Relaxed structures: In4Te2SeS

In In4Te2SeS, one Se atom in 4 was replaced by P, As or Br. All runs used one cell of 32 atoms, in which the atoms and the lattice relaxed.

In4Te2SeS (P3m1), relaxed in PBE+D3(BJ) (GPAW):
{"group": "P3m1", "cell": {"a": 4.14, "c": 16.74}, "sites": [["In", "1a", 0, 0, 0.4162], ["In", "1a", 0, 0, 0.5819], ["In", "1b", "1/3", "2/3", 0.0738], ["In", "1b", "1/3", "2/3", 0.9075], ["S", "1a", 0, 0, 0.846], ["Se", "1c", "2/3", "1/3", 0.3427], ["Te", "1a", 0, 0, 0.1618], ["Te", "1c", "2/3", "1/3", 0.6701]]}

P substituting for Se in In4Te2SeS (P3m1), 1 in 4, spin-polarized, relaxed in PBE+D3(BJ) (GPAW):
{"group": "P3m1", "cell": {"a": 8.282, "c": 16.469}, "sites": [["In", "1b", "1/3", "2/3", 0.0914], ["In", "1b", "1/3", "2/3", 0.9221], ["In", "1c", "2/3", "1/3", 0.4171], ["In", "1c", "2/3", "1/3", 0.5856], ["In", "3d", 0.1561, 0.3122, 0.5899], ["In", "3d", 0.1663, 0.3326, 0.4208], ["In", "3d", 0.3334, 0.1667, 0.0922], ["In", "3d", 0.3338, 0.1669, 0.9231], ["P", "1a", 0, 0, 0.6635], ["S", "1c", "2/3", "1/3", 0.1552], ["S", "3d", 0.1668, 0.3335, 0.1546], ["Se", "3d", 0.0017, 0.5008, 0.6561], ["Te", "1a", 0, 0, 0.3296], ["Te", "1c", "2/3", "1/3", 0.8339], ["Te", "3d", 0.0024, 0.5012, 0.33], ["Te", "3d", 0.1659, 0.3318, 0.8338]]}

As substituting for Se in In4Te2SeS (P3m1), 1 in 4, spin-polarized, relaxed in PBE+D3(BJ) (GPAW):
{"group": "P3m1", "cell": {"a": 8.301, "c": 16.489}, "sites": [["As", "1a", 0, 0, 0.6689], ["In", "1b", "1/3", "2/3", 0.0926], ["In", "1b", "1/3", "2/3", 0.9236], ["In", "1c", "2/3", "1/3", 0.4167], ["In", "1c", "2/3", "1/3", 0.5852], ["In", "3d", 0.1581, 0.3163, 0.5886], ["In", "3d", 0.1667, 0.3335, 0.4197], ["In", "3d", 0.3335, 0.1667, 0.0923], ["In", "3d", 0.3341, 0.167, 0.9234], ["S", "1c", "2/3", "1/3", 0.1549], ["S", "3d", 0.1665, 0.333, 0.1546], ["Se", "3d", 0.0016, 0.5008, 0.6554], ["Te", "1a", 0, 0, 0.3296], ["Te", "1c", "2/3", "1/3", 0.8342], ["Te", "3d", 0.0017, 0.5008, 0.3293], ["Te", "3d", 0.1664, 0.3329, 0.8348]]}

Br substituting for Se in In4Te2SeS (P3m1), 1 in 4, spin-polarized, relaxed in PBE+D3(BJ) (GPAW):
{"group": "P3m1", "cell": {"a": 8.317, "c": 16.731}, "sites": [["Br", "1a", 0, 0, 0.6508], ["In", "1b", "1/3", "2/3", 0.093], ["In", "1b", "1/3", "2/3", 0.9261], ["In", "1c", "2/3", "1/3", 0.4198], ["In", "1c", "2/3", "1/3", 0.5863], ["In", "3d", 0.1681, 0.3363, 0.4146], ["In", "3d", 0.1819, 0.3638, 0.5815], ["In", "3d", 0.3335, 0.1668, 0.0934], ["In", "3d", 0.3336, 0.1668, 0.9268], ["S", "1c", "2/3", "1/3", 0.1548], ["S", "3d", 0.167, 0.334, 0.1545], ["Se", "3d", 0.5017, 0.0034, 0.6629], ["Te", "1a", 0, 0, 0.3295], ["Te", "1c", "2/3", "1/3", 0.8384], ["Te", "3d", 0.1664, 0.3327, 0.8387], ["Te", "3d", 0.5027, 0.0054, 0.328]]}
